Relaxed structures: Gd2BiO2

Shear strain was applied to Gd2BiO2 between [100] and [001]. The strain is the decrease of the right angle between them, in hundredths of a radian. Only the atoms relaxed in the strained cells.

Gd2BiO2 (I4/mmm), +1.5% shear strain between [100] and [001], spin-polarized, relaxed in PBEsol:
{"group": "C2/m", "cell": {"a": 13.978, "b": 3.871, "c": 3.871, "beta": 105.22}, "sites": [["Bi", "2a", 0, 0, 0], ["Gd", "4i", 0.166, 0.5, 0.67], ["O", "4i", 0.25, 0.5, 0.2499]]}

Gd2BiO2 (I4/mmm), +3% shear strain between [100] and [001], spin-polarized, relaxed in PBEsol:
{"group": "C2/m", "cell": {"a": 13.923, "b": 3.871, "c": 3.871, "beta": 104.42}, "sites": [["Bi", "2a", 0, 0, 0], ["Gd", "4i", 0.166, 0.5, 0.674], ["O", "4i", 0.2499, 0.5, 0.2498]]}

Gd2BiO2 (I4/mmm), +4.5% shear strain between [100] and [001], spin-polarized, relaxed in PBEsol:
{"group": "C2/m", "cell": {"a": 13.869, "b": 3.871, "c": 3.872, "beta": 103.62}, "sites": [["Bi", "2a", 0, 0, 0], ["Gd", "4i", 0.166, 0.5, 0.678], ["O", "4i", 0.2499, 0.5, 0.2496]]}
